Relaxed structures: As2Se3

The amount of Ti in As2Se3 was varied, by putting it in place of one As atom (6-fold site) in cells of 60, 30 and 20 atoms. In each cell the atoms and the lattice relaxed.

Ti substituting for As (6-fold site) in As2Se3 (C2/m), 4.17% Ti, relaxed in r2SCAN+rVV10:
60
Lattice="0 11.2883 0 -5.993 -5.6442 -9.4283 -13.6208 0 -0.0134" pbc="T T T"
Se -7.801 -1.816 -9.195
Se -7.801 1.816 -9.195
Se -14.605 -3.763 -9.112
Se -14.606 0 -9.128
Se -14.605 3.763 -9.112
Se -7.81 5.644 -9.093
As -10.105 -1.869 -8.163
As -16.944 0 -8.17
As -10.105 1.869 -8.163
As -16.938 -3.769 -8.117
As -16.938 3.769 -8.117
As -10.135 5.644 -8.106
Se -5.8 0 -6.762
Se -5.793 -3.766 -6.743
Se -12.565 -1.884 -6.72
Se -12.565 1.884 -6.72
Se -5.793 3.766 -6.743
Se -12.598 5.644 -6.68
Se -9.361 -3.759 -6.293
Se -9.338 0 -6.28
Se -9.361 3.759 -6.293
Se -16.205 5.644 -6.277
Se -16.196 -1.895 -6.241
Se -16.196 1.895 -6.241
As -4.848 -1.871 -5.411
As -11.572 0 -5.361
As -4.848 1.871 -5.411
As -4.841 5.644 -5.396
As -11.584 3.755 -5.343
As -11.584 7.534 -5.343
As -8.009 -1.876 -4.07
As -14.832 0 -4.093
As -8.009 1.876 -4.07
As -14.816 3.725 -4.068
As -8.017 5.644 -4.074
As -14.816 7.563 -4.068
Se -10.248 -1.879 -3.168
Se -10.248 1.879 -3.168
Se -10.256 5.644 -3.17
Se -3.436 0 -3.123
Se -3.4 3.812 -3.074
Se -3.4 7.477 -3.074
Se -7.018 0 -2.711
Se -13.824 1.873 -2.747
Se -7.025 3.769 -2.714
Se -13.938 5.644 -2.653
Se -7.025 7.52 -2.714
Se -13.824 9.416 -2.747
Ti -2.65 5.644 -1.361
As -9.481 0 -1.289
As -2.676 1.856 -1.297
As -9.48 3.76 -1.304
As -9.48 7.529 -1.304
As -2.676 9.433 -1.297
Se -4.942 5.644 -0.356
Se -11.815 0 -0.312
Se -4.998 1.893 -0.33
Se -11.819 3.773 -0.317
Se -11.819 7.516 -0.317
Se -4.998 9.396 -0.33

Ti substituting for As (6-fold site) in As2Se3 (C2/m), 4.17% Ti, relaxed in rVV10:
60
Lattice="0 11.5954 0 -5.7943 -5.7977 -9.4842 -13.5402 0 0.2224" pbc="T T T"
Se -7.546 -1.845 -9.202
Se -7.546 1.845 -9.202
Se -7.55 5.798 -9.096
Se -14.304 -3.865 -8.995
Se -14.304 0 -9.009
Se -14.304 3.865 -8.995
As -9.927 -1.922 -8.148
As -9.927 1.922 -8.148
As -9.958 5.798 -8.088
As -16.715 -3.873 -7.971
As -16.709 0 -8.032
As -16.715 3.873 -7.971
Se -5.679 -3.86 -6.776
Se -5.685 0 -6.783
Se -5.679 3.86 -6.776
Se -12.427 -1.933 -6.672
Se -12.427 1.933 -6.672
Se -12.457 5.798 -6.633
Se -9.135 0 -6.184
Se -9.156 3.854 -6.21
Se -9.156 7.742 -6.21
Se -15.948 5.798 -6.063
Se -15.931 -1.95 -6.012
Se -15.931 1.95 -6.012
As -4.721 -1.918 -5.389
As -4.721 1.918 -5.389
As -4.718 5.798 -5.384
As -11.435 0 -5.258
As -11.442 3.856 -5.241
As -11.442 7.739 -5.241
As -7.896 -1.925 -4.02
As -7.896 1.925 -4.02
As -7.903 5.798 -4.019
As -14.676 0 -3.921
As -14.666 3.84 -3.882
As -14.666 7.755 -3.882
Se -10.186 -1.931 -3.073
Se -3.412 0 -3.138
Se -10.186 1.931 -3.073
Se -3.379 3.936 -3.08
Se -10.195 5.798 -3.079
Se -3.379 7.66 -3.08
Se -6.891 0 -2.603
Se -6.896 3.871 -2.609
Se -6.896 7.724 -2.609
Se -13.65 1.927 -2.516
Se -13.65 9.668 -2.516
Se -13.779 5.798 -2.393
As -2.604 1.91 -1.268
Ti -2.604 5.798 -1.317
As -2.604 9.686 -1.268
As -9.368 3.858 -1.16
As -9.368 7.737 -1.16
As -9.37 0 -1.142
Se -5.01 1.942 -0.272
Se -4.948 5.798 -0.331
Se -5.01 9.653 -0.272
Se -11.786 0 -0.126
Se -11.786 3.876 -0.132
Se -11.786 7.719 -0.132

Ti substituting for As (6-fold site) in As2Se3 (C2/m), 8.33% Ti, relaxed in r2SCAN+rVV10:
30
Lattice="6.8182 5.6799 0.0312 -6.8182 5.6799 -0.0312 -0.7846 0 9.4003" pbc="T T T"
Se -1.82 3.85 0.224
Se -1.82 7.51 0.224
Se 4.988 5.68 0.348
As -4.111 3.803 1.273
As 2.664 5.68 1.318
As -4.111 7.557 1.273
Se 0.211 1.892 2.681
Se 0.172 5.68 2.699
Se 0.211 9.468 2.681
Se -3.397 5.68 3.113
Se 3.399 3.771 3.165
Se 3.399 7.589 3.165
As 1.14 3.784 4.01
As -5.65 5.68 3.977
As 1.14 7.576 4.01
As -1.929 3.756 5.4
As 4.864 5.68 5.392
As -1.929 7.604 5.4
Se -4.159 3.838 6.323
Se 2.619 5.68 6.306
Se -4.159 7.521 6.323
Se -0.98 1.87 6.694
Se -0.98 9.49 6.694
Se -1.083 5.68 6.789
Ti -3.445 5.68 8.047
As 3.342 3.815 8.125
As 3.342 7.545 8.125
Se -5.729 5.68 9.042
Se 1.021 3.787 9.092
Se 1.021 7.573 9.092

Ti substituting for As (6-fold site) in As2Se3 (C2/m), 8.33% Ti, relaxed in rVV10:
30
Lattice="6.7692 5.8274 -0.1 -6.7692 5.8274 0.1 -0.9606 0 9.5542" pbc="T T T"
Se -1.752 3.972 0.273
Se 5.013 5.827 0.269
Se -1.752 7.683 0.273
As 2.617 5.827 1.252
As -4.122 3.901 1.356
As -4.122 7.754 1.356
Se 0.131 1.951 2.691
Se 0.097 5.827 2.728
Se 0.131 9.704 2.691
Se 3.394 3.854 3.193
Se 3.394 7.801 3.193
Se -3.37 5.827 3.272
As 1.082 3.889 4.083
As 1.082 7.766 4.083
As -5.678 5.827 4.167
As 4.69 5.827 5.342
As -2.071 3.872 5.475
As -2.071 7.783 5.475
Se 2.404 5.827 6.318
Se -4.331 3.959 6.484
Se -4.331 7.696 6.484
Se -1.078 1.932 6.829
Se -1.078 9.723 6.829
Se -1.196 5.827 6.951
As 3.2 3.9 8.182
As 3.2 7.754 8.182
Ti -3.576 5.827 8.255
Se 0.798 3.888 9.193
Se -5.912 5.827 9.242
Se 0.798 7.767 9.193

Ti substituting for As (6-fold site) in As2Se3 (C2/m), 12.5% Ti, spin-polarized, relaxed in r2SCAN+rVV10:
20
Lattice="-6.8032 1.8881 0.0286 -0.0226 7.4726 0.0206 0.8694 -3.7643 -9.4422" pbc="T T T"
Se -0.945 0.025 -9.14
Se -0.971 3.675 -9.127
As -3.264 0.019 -8.171
As -3.271 3.719 -8.12
Se -5.756 -0.017 -6.696
Se -5.775 3.733 -6.687
Se -2.526 1.864 -6.195
Se -2.539 5.606 -6.167
As -4.804 1.861 -5.355
As -4.781 5.595 -5.305
As -1.225 -0.003 -4.099
As -1.204 3.704 -4.14
Se -3.408 -0.032 -3.061
Se -3.38 3.779 -3.078
Se -0.2 1.858 -2.726
Se -0.305 5.584 -2.668
Ti -2.627 5.595 -1.361
As -2.607 1.871 -1.265
Se -4.986 1.889 -0.309
Se -4.988 5.64 -0.26

Ti substituting for As (6-fold site) in As2Se3 (C2/m), 12.5% Ti, spin-polarized, relaxed in rVV10 (doubtful):
20
Lattice="-6.7631 1.948 0.1027 -0.0038 7.778 0.003 0.9642 -3.8932 -9.5384" pbc="T T T"
Se -0.789 0.076 -9.239
Se -0.793 3.805 -9.247
As -3.155 0.01 -8.195
As -3.175 3.887 -8.175
Se -5.691 0.009 -6.754
Se -5.685 3.881 -6.762
Se -2.444 5.832 -6.273
Se -2.412 1.943 -6.213
As -4.763 1.936 -5.4
As -4.754 5.843 -5.381
As -1.105 0.02 -4.068
As -1.095 3.875 -4.072
Se -3.355 3.96 -3.057
Se -3.361 -0.065 -3.05
Se -0.107 1.943 -2.709
Se -0.223 5.832 -2.604
As -2.593 1.936 -1.262
Ti -2.592 5.825 -1.303
Se -4.936 5.835 -0.315
Se -5 1.945 -0.249
